Relaxed structures: Mo2SSe2Te

The amount of Sb in a sheet of Mo2SSe2Te was varied, by putting it in place of one Te atom in cells of 48 and 24 atoms. In each cell the atoms and the in-plane lattice relaxed.

A sheet of Mo2SSe2Te, relaxed in HSE06:
6
Lattice="5.6959 0 0 0 3.3036 0 0 0 16.6515" pbc="T T F"
Te 3.792 0 6.539
S 0.951 1.652 6.938
Mo 1.859 0 8.422
Mo 4.786 1.652 8.42
Se 3.793 0 10.029
Se 0.957 1.652 10.103

A sheet of Mo2SSe2Te, relaxed in PBEsol:
6
Lattice="5.6684 0 0 0 3.2905 0 0 0 16.6515" pbc="T T F"
Te 3.774 0 6.524
S 0.946 1.645 6.927
Mo 1.851 0 8.419
Mo 4.762 1.645 8.423
Se 3.774 0 10.043
Se 0.954 1.645 10.115

Sb substituting for Te in a sheet of Mo2SSe2Te, 12.5% Sb, spin-polarized, relaxed in HSE06:
48
Lattice="11.4062 6.5725 0 -11.4062 6.5725 0 0 0 16.6515" pbc="T T F"
Sb -7.658 6.572 6.421
Te 3.792 3.201 6.53
Te -1.907 3.288 6.536
Te -1.909 6.572 6.546
Te 3.799 6.572 6.521
Te 9.494 6.572 6.531
Te -1.907 9.857 6.536
Te 3.792 9.944 6.53
S 0.952 1.621 6.94
S 0.955 4.919 6.931
S 6.656 4.912 6.926
S 0.955 8.226 6.931
S 6.656 8.233 6.926
S 0.952 11.524 6.94
S -4.754 4.961 6.953
S -4.754 8.184 6.953
Mo -0.917 1.638 8.422
Mo -3.838 3.298 8.423
Mo 1.855 3.265 8.417
Mo -0.902 4.927 8.421
Mo 4.79 4.904 8.398
Mo -9.533 6.572 8.448
Mo -3.832 6.572 8.445
Mo 1.868 6.572 8.405
Mo 7.556 6.572 8.407
Mo -0.902 8.218 8.421
Mo 4.79 8.241 8.398
Mo -3.838 9.847 8.423
Mo 1.855 9.88 8.417
Mo -0.917 11.507 8.422
Mo -6.594 4.99 8.466
Mo -6.594 8.155 8.466
Se -1.903 3.286 10.032
Se 3.798 3.274 10.029
Se -1.883 6.572 10.039
Se 3.809 6.572 9.999
Se 9.481 6.572 10.028
Se -1.903 9.859 10.032
Se 3.798 9.871 10.029
Se 0.944 1.65 10.116
Se -4.732 4.924 10.136
Se 0.971 4.928 10.095
Se 6.648 4.927 10.089
Se -7.612 6.572 10.093
Se -4.732 8.221 10.136
Se 0.971 8.217 10.095
Se 6.648 8.218 10.089
Se 0.944 11.495 10.116

Sb substituting for Te in a sheet of Mo2SSe2Te, 12.5% Sb, spin-polarized, relaxed in PBEsol:
48
Lattice="11.3479 6.5451 0 -11.3479 6.5451 0 0 0 16.6515" pbc="T T F"
Sb -7.61 6.545 6.408
Te 3.773 3.191 6.518
Te -1.897 3.273 6.521
Te -1.899 6.545 6.529
Te 3.779 6.545 6.508
Te 9.447 6.545 6.517
Te -1.897 9.817 6.521
Te 3.773 9.899 6.518
S 0.951 1.613 6.928
S -4.732 4.939 6.937
S 0.951 4.899 6.921
S 6.622 4.892 6.917
S -4.732 8.152 6.937
S 0.951 8.191 6.921
S 6.622 8.198 6.917
S 0.951 11.478 6.928
Mo -0.911 1.632 8.425
Mo -3.819 3.286 8.419
Mo 1.846 3.252 8.415
Mo -0.899 4.906 8.423
Mo 4.765 4.886 8.404
Mo -9.483 6.545 8.445
Mo -3.814 6.545 8.438
Mo 1.857 6.545 8.404
Mo 7.519 6.545 8.407
Mo -0.899 8.184 8.423
Mo 4.765 8.204 8.404
Mo -3.819 9.804 8.419
Mo 1.846 9.838 8.415
Mo -0.911 11.458 8.425
Mo -6.563 4.966 8.463
Mo -6.563 8.124 8.463
Se -1.895 3.273 10.046
Se 3.779 3.26 10.043
Se 3.789 6.545 10.019
Se 9.434 6.545 10.043
Se -1.895 9.817 10.046
Se 3.779 9.83 10.043
Se 0.94 1.642 10.129
Se -4.71 4.906 10.146
Se 0.965 4.907 10.109
Se 6.616 4.906 10.103
Se -7.574 6.545 10.104
Se -1.877 6.545 10.051
Se -4.71 8.185 10.146
Se 0.965 8.183 10.109
Se 6.616 8.185 10.103
Se 0.94 11.449 10.129

Sb substituting for Te in a sheet of Mo2SSe2Te, 12.5% Sb, spin-polarized, relaxed in r2SCAN:
48
Lattice="11.54 6.649 0 -11.54 6.649 0 0 0 16.6515" pbc="T T F"
Sb -7.747 6.649 6.418
Te 3.837 3.237 6.526
Te -1.93 3.326 6.529
Te -1.933 6.649 6.538
Te 3.843 6.649 6.515
Te 9.606 6.649 6.524
Te -1.93 9.972 6.529
Te 3.837 10.061 6.526
S 0.965 1.64 6.939
S 0.967 4.977 6.93
S 6.734 4.97 6.927
S 0.967 8.321 6.93
S 6.734 8.328 6.927
S 0.965 11.658 6.939
S -4.811 5.017 6.951
S -4.811 8.281 6.951
Mo -0.923 1.657 8.422
Mo -3.886 3.337 8.424
Mo 1.873 3.304 8.418
Mo -0.91 4.984 8.419
Mo 4.85 4.963 8.399
Mo -9.646 6.649 8.448
Mo -3.881 6.649 8.443
Mo 1.886 6.649 8.405
Mo 7.643 6.649 8.409
Mo -0.91 8.314 8.419
Mo 4.85 8.335 8.399
Mo -3.886 9.961 8.424
Mo 1.873 9.994 8.418
Mo -0.923 11.641 8.422
Mo -6.669 5.049 8.465
Mo -6.669 8.249 8.465
Se -1.926 3.325 10.031
Se 3.843 3.312 10.027
Se -1.907 6.649 10.036
Se 3.853 6.649 10.001
Se 9.594 6.649 10.027
Se -1.926 9.973 10.031
Se 3.843 9.986 10.027
Se 0.956 1.669 10.124
Se -4.788 4.982 10.143
Se 0.981 4.986 10.103
Se 6.728 4.984 10.097
Se -7.703 6.649 10.092
Se -4.788 8.316 10.143
Se 0.981 8.311 10.103
Se 6.728 8.314 10.097
Se 0.956 11.628 10.124

Sb substituting for Te in a sheet of Mo2SSe2Te, 25% Sb, spin-polarized, relaxed in HSE06:
24
Lattice="-5.7094 6.5388 0 -5.7094 -6.5388 0 0 0 16.6515" pbc="T T F"
Sb -7.66 0 6.407
Te -7.622 -3.195 6.528
Te -1.913 0 6.533
Te -7.622 3.195 6.528
S -4.752 -4.911 6.929
S -4.761 -1.615 6.945
S -4.761 1.615 6.945
S -4.752 4.911 6.929
Mo -6.62 -4.884 8.408
Mo -3.851 -3.278 8.419
Mo -9.545 0 8.434
Mo -3.84 0 8.428
Mo -3.851 3.278 8.419
Mo -6.62 4.884 8.408
Mo -6.602 -1.577 8.458
Mo -6.602 1.577 8.458
Se -7.614 -3.254 10.031
Se -1.889 0 10.018
Se -7.614 3.254 10.031
Se -4.766 -4.895 10.106
Se -4.737 -1.641 10.125
Se -7.625 0 10.085
Se -4.737 1.641 10.125
Se -4.766 4.895 10.106

Sb substituting for Te in a sheet of Mo2SSe2Te, 25% Sb, spin-polarized, relaxed in PBEsol:
24
Lattice="-5.683 6.4957 0 -5.683 -6.4957 0 0 0 16.6515" pbc="T T F"
Sb -7.621 0 6.393
Te -7.589 -3.176 6.505
Te -1.903 0 6.518
Te -7.589 3.176 6.505
S -4.723 -4.879 6.922
S -4.739 -1.604 6.931
S -4.739 1.604 6.931
S -4.723 4.879 6.922
Mo -6.588 -4.849 8.414
Mo -3.83 -3.251 8.415
Mo -9.498 0 8.435
Mo -3.82 0 8.424
Mo -3.83 3.251 8.415
Mo -6.588 4.849 8.414
Mo -6.577 -1.576 8.455
Mo -6.577 1.576 8.455
Se -7.579 -3.234 10.049
Se -1.879 0 10.032
Se -7.579 3.234 10.049
Se -4.746 -4.861 10.123
Se -4.723 -1.626 10.138
Se -7.587 0 10.096
Se -4.723 1.626 10.138
Se -4.746 4.861 10.123

Sb substituting for Te in a sheet of Mo2SSe2Te, 25% Sb, spin-polarized, relaxed in r2SCAN:
24
Lattice="-5.7749 6.616 0 -5.7749 -6.616 0 0 0 16.6515" pbc="T T F"
Sb -7.748 0 6.404
Te -7.71 -3.232 6.523
Te -1.935 0 6.526
Te -7.71 3.232 6.523
S -4.804 -4.969 6.93
S -4.816 -1.634 6.942
S -4.816 1.634 6.942
S -4.804 4.969 6.93
Mo -6.692 -4.943 8.408
Mo -3.9 -3.315 8.419
Mo -9.655 0 8.435
Mo -3.888 0 8.427
Mo -3.9 3.315 8.419
Mo -6.692 4.943 8.408
Mo -6.676 -1.595 8.457
Mo -6.676 1.595 8.457
Se -7.702 -3.293 10.029
Se -1.912 0 10.017
Se -7.702 3.293 10.029
Se -4.819 -4.952 10.114
Se -4.791 -1.658 10.133
Se -7.713 0 10.083
Se -4.791 1.658 10.133
Se -4.819 4.952 10.114
